Relaxed structures: Sc4Bi3Te

In Sc4Bi3Te, a fraction x of the Bi atoms was replaced by As. Every composition used one cell of 8 atoms with 3 of these sites, and the atoms and the lattice relaxed.

Sc4Bi3Te (Cmmm), relaxed in r2SCAN (our DFT code):
{"group": "Cmmm", "cell": {"a": 8.456, "b": 11.961, "c": 4.228}, "sites": [["Bi", "2c", 0, 0.5, 0.5], ["Bi", "4e", 0.25, 0.25, 0], ["Sc", "4g", 0.2474, 0.5, 0], ["Sc", "4j", 0, 0.2511, 0.5], ["Te", "2d", 0, 0, 0.5]]}

Sc4Bi3Te (Cmmm), relaxed in optB86b-vdW (VASP):
{"group": "Cmmm", "cell": {"a": 8.413, "b": 11.9, "c": 4.207}, "sites": [["Bi", "2c", 0, 0.5, 0.5], ["Bi", "4e", 0.25, 0.25, 0], ["Sc", "4g", 0.2489, 0.5, 0], ["Sc", "4j", 0, 0.2503, 0.5], ["Te", "2d", 0, 0, 0.5]]}

Sc4Bi3Te (Cmmm), relaxed in r2SCAN+SOC (our DFT code):
{"group": "Cmmm", "cell": {"a": 8.445, "b": 11.944, "c": 4.224}, "sites": [["Bi", "2c", 0, 0.5, 0.5], ["Bi", "4e", 0.25, 0.25, 0], ["Sc", "4g", 0.2475, 0.5, 0], ["Sc", "4j", 0, 0.251, 0.5], ["Te", "2d", 0, 0, 0.5]]}

Sc4Bi3Te (Cmmm), relaxed in MS1 (VASP):
{"group": "Cmmm", "cell": {"a": 8.443, "b": 11.959, "c": 4.229}, "sites": [["Bi", "2c", 0, 0.5, 0.5], ["Bi", "4e", 0.25, 0.25, 0], ["Sc", "4g", 0.2469, 0.5, 0], ["Sc", "4j", 0, 0.2507, 0.5], ["Te", "2d", 0, 0, 0.5]]}

Sc4Bi3Te (Cmmm), relaxed in HSE06 (our DFT code):
{"group": "Cmmm", "cell": {"a": 8.432, "b": 11.905, "c": 4.215}, "sites": [["Bi", "2c", 0, 0.5, 0.5], ["Bi", "4e", 0.25, 0.25, 0], ["Sc", "4g", 0.2474, 0.5, 0], ["Sc", "4j", 0, 0.2511, 0.5], ["Te", "2d", 0, 0, 0.5]]}

Sc4Bi3Te (Cmmm), relaxed in LDA (CP2K):
{"group": "Cmmm", "cell": {"a": 8.261, "b": 11.687, "c": 4.135}, "sites": [["Bi", "2c", 0, 0.5, 0.5], ["Bi", "4e", 0.25, 0.25, 0], ["Sc", "4g", 0.2484, 0.5, 0], ["Sc", "4j", 0, 0.2506, 0.5], ["Te", "2d", 0, 0, 0.5]]}

Sc4Bi2AsTe (Cmmm), relaxed in optB86b-vdW (VASP):
{"group": "Cmmm", "cell": {"a": 8.273, "b": 11.654, "c": 4.1}, "sites": [["As", "2c", 0, 0.5, 0.5], ["Bi", "4e", 0.25, 0.25, 0], ["Sc", "4g", 0.2264, 0.5, 0], ["Sc", "4j", 0, 0.2626, 0.5], ["Te", "2d", 0, 0, 0.5]]}

Sc4Bi2AsTe (Cmmm), relaxed in r2SCAN+SOC (our DFT code):
{"group": "Cmmm", "cell": {"a": 8.305, "b": 11.7, "c": 4.116}, "sites": [["As", "2c", 0, 0.5, 0.5], ["Bi", "4e", 0.25, 0.25, 0], ["Sc", "4g", 0.2257, 0.5, 0], ["Sc", "4j", 0, 0.2629, 0.5], ["Te", "2d", 0, 0, 0.5]]}

Sc4Bi2AsTe (Cmmm), relaxed in MS1 (VASP):
{"group": "Cmmm", "cell": {"a": 8.305, "b": 11.712, "c": 4.127}, "sites": [["As", "2c", 0, 0.5, 0.5], ["Bi", "4e", 0.25, 0.25, 0], ["Sc", "4g", 0.2256, 0.5, 0], ["Sc", "4j", 0, 0.2612, 0.5], ["Te", "2d", 0, 0, 0.5]]}

Sc4Bi2AsTe (Cmmm), relaxed in HSE06 (our DFT code):
{"group": "Cmmm", "cell": {"a": 8.296, "b": 11.662, "c": 4.106}, "sites": [["As", "2c", 0, 0.5, 0.5], ["Bi", "4e", 0.25, 0.25, 0], ["Sc", "4g", 0.2261, 0.5, 0], ["Sc", "4j", 0, 0.2625, 0.5], ["Te", "2d", 0, 0, 0.5]]}

Sc4Bi2AsTe (Cmmm), relaxed in LDA (CP2K):
{"group": "Cmmm", "cell": {"a": 8.13, "b": 11.453, "c": 4.031}, "sites": [["As", "2c", 0, 0.5, 0.5], ["Bi", "4e", 0.25, 0.25, 0], ["Sc", "4g", 0.2264, 0.5, 0], ["Sc", "4j", 0, 0.2624, 0.5], ["Te", "2d", 0, 0, 0.5]]}

Sc4BiAs2Te (Cmmm), relaxed in PBEsol (our DFT code):
{"group": "Cmmm", "cell": {"a": 7.995, "b": 11.306, "c": 3.998}, "sites": [["As", "4e", 0.25, 0.25, 0], ["Bi", "2c", 0, 0.5, 0.5], ["Sc", "4g", 0.2494, 0, 0], ["Sc", "4j", 0, 0.2498, 0.5], ["Te", "2d", 0, 0, 0.5]]}

Sc4BiAs2Te (Cmmm), relaxed in r2SCAN+SOC (our DFT code):
{"group": "Cmmm", "cell": {"a": 8.086, "b": 11.432, "c": 4.045}, "sites": [["As", "4e", 0.25, 0.25, 0], ["Bi", "2c", 0, 0.5, 0.5], ["Sc", "4g", 0.2492, 0.5, 0], ["Sc", "4j", 0, 0.2505, 0.5], ["Te", "2d", 0, 0, 0.5]]}

Sc4BiAs2Te (Cmmm), relaxed in MS1 (VASP):
{"group": "Cmmm", "cell": {"a": 8.102, "b": 11.473, "c": 4.046}, "sites": [["As", "4e", 0.25, 0.25, 0], ["Bi", "2c", 0, 0.5, 0.5], ["Sc", "4g", 0.2492, 0.5, 0], ["Sc", "4j", 0, 0.2506, 0.5], ["Te", "2d", 0, 0, 0.5]]}

Sc4BiAs2Te (Cmmm), relaxed in HSE06 (our DFT code):
{"group": "Cmmm", "cell": {"a": 8.075, "b": 11.4, "c": 4.036}, "sites": [["As", "4e", 0.25, 0.25, 0], ["Bi", "2c", 0, 0.5, 0.5], ["Sc", "4g", 0.249, 0.5, 0], ["Sc", "4j", 0, 0.2506, 0.5], ["Te", "2d", 0, 0, 0.5]]}

Sc4As3Te (Cmmm), relaxed in r2SCAN+SOC (our DFT code):
{"group": "Cmmm", "cell": {"a": 7.907, "b": 11.148, "c": 3.933}, "sites": [["As", "2c", 0, 0.5, 0.5], ["As", "4e", 0.25, 0.25, 0], ["Sc", "4g", 0.2301, 0.5, 0], ["Sc", "4j", 0, 0.2592, 0.5], ["Te", "2d", 0, 0, 0.5]]}

Sc4As3Te (Cmmm), relaxed in MS1 (VASP):
{"group": "Cmmm", "cell": {"a": 7.935, "b": 11.19, "c": 3.946}, "sites": [["As", "2c", 0, 0.5, 0.5], ["As", "4e", 0.25, 0.25, 0], ["Sc", "4g", 0.2307, 0.5, 0], ["Sc", "4j", 0, 0.2596, 0.5], ["Te", "2d", 0, 0, 0.5]]}

Sc4As3Te (Cmmm), relaxed in LDA (CP2K):
{"group": "Cmmm", "cell": {"a": 7.744, "b": 10.918, "c": 3.852}, "sites": [["As", "2c", 0, 0.5, 0.5], ["As", "4e", 0.25, 0.25, 0], ["Sc", "4g", 0.2305, 0.5, 0], ["Sc", "4j", 0, 0.2591, 0.5], ["Te", "2d", 0, 0, 0.5]]}
